Relaxed structures: Ag2VPO6

In Ag2VPO6, a fraction x of the V atoms was replaced by Ta. Every composition used one cell of 20 atoms with 2 of these sites, and the atoms and the lattice relaxed.

Ag2VPO6 (C2/m), relaxed in PBEsol (VASP):
{"group": "C2/m", "cell": {"a": 12.558, "b": 6.249, "c": 6.219, "beta": 92.18}, "sites": [["Ag", "8j", 0.1401, 0.2458, 0.8824], ["O", "4i", 0.0164, 0.5, 0.707], ["O", "4i", 0.0978, 0, 0.1196], ["O", "4i", 0.1878, 0.5, 0.2013], ["O", "4i", 0.225, 0.5, 0.6696], ["O", "8j", 0.1166, 0.1984, 0.4748], ["P", "4i", 0.1513, 0, 0.346], ["V", "4i", 0.1086, 0.5, 0.4069]]}

Ag2TaPO6 (C2/m), unstable to distortion according to a learned potential, relaxed in PBEsol (VASP):
{"group": "C2/m", "cell": {"a": 13.034, "b": 6.493, "c": 6.337, "beta": 94.07}, "sites": [["Ag", "8j", 0.1459, 0.2572, 0.8931], ["O", "4i", 0.0285, 0.5, 0.7018], ["O", "4i", 0.1054, 0, 0.1075], ["O", "4i", 0.1878, 0.5, 0.1838], ["O", "4i", 0.2291, 0.5, 0.6567], ["O", "8j", 0.116, 0.1918, 0.4571], ["P", "4i", 0.1508, 0, 0.3361], ["Ta", "4i", 0.1098, 0.5, 0.4113]]}
